BaCaAs (I4/mmm)

The starting structure is that of Ca2As (I4/mmm), with half of the Ca replaced by Ba in one ordered arrangement.

We optimised the atoms and lattice with plane-wave PBE in VASP, keeping the symmetry. For comparison we relaxed it with the machine-learned potential SevenNet-l3i5 and LDA (GPAW).

Computing times, on virtual CPUs of a shared server
Method | k-points | One run
PBE (VASP) | 7×7×7 | not given
LDA (GPAW) | 7×7×7 | 8 min on 2 CPUs
SCAN (VASP) | 7×7×7 | not given
HSE06 (VASP) | 4×4×4 | not given
SevenNet-l3i5 | n/a | under 1 s on 1 CPU
One run is the wall time to compute the 6-atom cell from scratch, at fixed geometry with those k-points, plus any analysis of its bands, orbitals and charges, which differs between methods.

A machine-learned potential finds that this structure, once disturbed, distorts and gains at least 85 meV per atom.

Property | Method and value
Formation energy (eV/atom) | PBE gives −0.750, SevenNet-l3i5 gives −0.787, LDA gives −0.848
Volume per atom (Å³) | PBE gives 33.03, SevenNet-l3i5 gives 33.41, LDA gives 29.31
Highest TO phonon at Γ (cm⁻¹) | SevenNet-l3i5 gives 216

It has no band gap in PBE.

At 0 K, local-orbital PBEsol in the program SIESTA finds a vibration that is very soft or unstable.

The crystal is tetragonal (I4/mmm). Its primitive cell in extended XYZ format, in Å:
6
Lattice="0 -4.8385 0 -4.8385 0 0 2.4193 -2.4193 -8.4641" pbc="T T T"
Ca -2.419 -2.419 -3.168
Ca 0 -4.839 -5.297
As -2.419 -2.419 -6.06
As 0 -4.839 -2.404
Ba -2.419 0 0
Ba 0 -2.419 0